Relaxed structures: BaNiO2

Shear strain was applied to BaNiO2 between [001] and [010]. The strain is the decrease of the right angle between them, in hundredths of a radian. Only the atoms relaxed in the strained cells.

BaNiO2 (Cmcm), relaxed in LDA (VASP):
{"group": "Cmcm", "cell": {"a": 5.561, "b": 9.112, "c": 4.663}, "sites": [["Ba", "4c", 0, 0.3451, 0.75], ["Ni", "4a", 0, 0, 0], ["O", "8g", 0.222, 0.0816, 0.75]]}

BaNiO2 (Cmcm), relaxed in TPSSh (VASP):
{"group": "Cmcm", "cell": {"a": 5.711, "b": 9.214, "c": 4.757}, "sites": [["Ba", "4c", 0, 0.3457, 0.75], ["Ni", "4a", 0, 0, 0], ["O", "8g", 0.2206, 0.0814, 0.75]]}

BaNiO2 (Cmcm), +1.2% shear strain between [001] and [010], relaxed in HSE06 (our DFT code):
{"group": "C2/m", "cell": {"a": 9.14, "b": 5.753, "c": 4.791, "beta": 90.69}, "sites": [["Ba", "4i", 0.1541, 0.5, 0.7496], ["Ni", "2a", 0, 0, 0], ["Ni", "2c", 0, 0, 0.5], ["O", "8j", 0.0786, 0.2173, 0.2518]]}

BaNiO2 (Cmcm), +1.2% shear strain between [001] and [010], relaxed in PBEsol (our DFT code):
{"group": "C2/m", "cell": {"a": 9.176, "b": 5.628, "c": 4.729, "beta": 90.69}, "sites": [["Ba", "4i", 0.1552, 0.5, 0.7501], ["Ni", "2a", 0, 0, 0], ["Ni", "2c", 0, 0, 0.5], ["O", "8j", 0.0806, 0.221, 0.2518]]}

BaNiO2 (Cmcm), +1.2% shear strain between [001] and [010], relaxed in r2SCAN (our DFT code):
{"group": "C2/m", "cell": {"a": 9.254, "b": 5.707, "c": 4.75, "beta": 90.69}, "sites": [["Ba", "4i", 0.1552, 0.5, 0.7503], ["Ni", "2a", 0, 0, 0], ["Ni", "2c", 0, 0, 0.5], ["O", "8j", 0.0795, 0.2192, 0.2518]]}

BaNiO2 (Cmcm), +1.2% shear strain between [001] and [010], relaxed in TPSSh (VASP):
{"group": "C2/m", "cell": {"a": 9.216, "b": 5.71, "c": 4.755, "beta": 90.69}, "sites": [["Ba", "4i", 0.1543, 0.5, 0.7501], ["Ni", "2a", 0, 0, 0], ["Ni", "2c", 0, 0, 0.5], ["O", "8j", 0.0814, 0.2207, 0.2518]]}

BaNiO2 (Cmcm), +2.4% shear strain between [001] and [010], relaxed in HSE06 (our DFT code):
{"group": "C2/m", "cell": {"a": 9.141, "b": 5.753, "c": 4.791, "beta": 91.38}, "sites": [["Ba", "4i", 0.1542, 0.5, 0.7493], ["Ni", "2a", 0, 0, 0], ["Ni", "2c", 0, 0, 0.5], ["O", "8j", 0.0785, 0.2173, 0.2535]]}

BaNiO2 (Cmcm), +2.4% shear strain between [001] and [010], relaxed in PBEsol (our DFT code):
{"group": "C2/m", "cell": {"a": 9.177, "b": 5.628, "c": 4.73, "beta": 91.38}, "sites": [["Ba", "4i", 0.1552, 0.5, 0.7502], ["Ni", "2a", 0, 0, 0], ["Ni", "2c", 0, 0, 0.5], ["O", "8j", 0.0806, 0.221, 0.2536]]}

BaNiO2 (Cmcm), +2.4% shear strain between [001] and [010], relaxed in r2SCAN (our DFT code):
{"group": "C2/m", "cell": {"a": 9.255, "b": 5.707, "c": 4.75, "beta": 91.38}, "sites": [["Ba", "4i", 0.1552, 0.5, 0.7505], ["Ni", "2a", 0, 0, 0], ["Ni", "2c", 0, 0, 0.5], ["O", "8j", 0.0795, 0.2192, 0.2535]]}

BaNiO2 (Cmcm), +2.4% shear strain between [001] and [010], relaxed in TPSSh (VASP):
{"group": "C2/m", "cell": {"a": 9.216, "b": 5.71, "c": 4.755, "beta": 91.38}, "sites": [["Ba", "4i", 0.1544, 0.5, 0.7502], ["Ni", "2a", 0, 0, 0], ["Ni", "2c", 0, 0, 0.5], ["O", "8j", 0.0814, 0.2206, 0.2537]]}

BaNiO2 (Cmcm), +3.6% shear strain between [001] and [010], relaxed in HSE06 (our DFT code):
{"group": "C2/m", "cell": {"a": 9.142, "b": 5.753, "c": 4.792, "beta": 92.06}, "sites": [["Ba", "4i", 0.1543, 0.5, 0.7489], ["Ni", "2a", 0, 0, 0], ["Ni", "2c", 0, 0, 0.5], ["O", "8j", 0.0785, 0.2173, 0.2553]]}

BaNiO2 (Cmcm), +3.6% shear strain between [001] and [010], relaxed in PBEsol (our DFT code):
{"group": "C2/m", "cell": {"a": 9.178, "b": 5.628, "c": 4.73, "beta": 92.06}, "sites": [["Ba", "4i", 0.1553, 0.5, 0.7502], ["Ni", "2a", 0, 0, 0], ["Ni", "2c", 0, 0, 0.5], ["O", "8j", 0.0806, 0.221, 0.2554]]}

BaNiO2 (Cmcm), +3.6% shear strain between [001] and [010], relaxed in r2SCAN (our DFT code):
{"group": "C2/m", "cell": {"a": 9.255, "b": 5.707, "c": 4.751, "beta": 92.06}, "sites": [["Ba", "4i", 0.1553, 0.5, 0.7507], ["Ni", "2a", 0, 0, 0], ["Ni", "2c", 0, 0, 0.5], ["O", "8j", 0.0795, 0.2192, 0.2553]]}

BaNiO2 (Cmcm), +3.6% shear strain between [001] and [010], relaxed in LDA (VASP):
{"group": "C2/m", "cell": {"a": 9.114, "b": 5.561, "c": 4.664, "beta": 92.06}, "sites": [["Ba", "4i", 0.155, 0.5, 0.7512], ["Ni", "2a", 0, 0, 0], ["Ni", "2c", 0, 0, 0.5], ["O", "8j", 0.0816, 0.222, 0.2555]]}

BaNiO2 (Cmcm), +3.6% shear strain between [001] and [010], relaxed in TPSSh (VASP):
{"group": "C2/m", "cell": {"a": 9.217, "b": 5.71, "c": 4.756, "beta": 92.06}, "sites": [["Ba", "4i", 0.1544, 0.5, 0.7503], ["Ni", "2a", 0, 0, 0], ["Ni", "2c", 0, 0, 0.5], ["O", "8j", 0.0814, 0.2207, 0.2555]]}
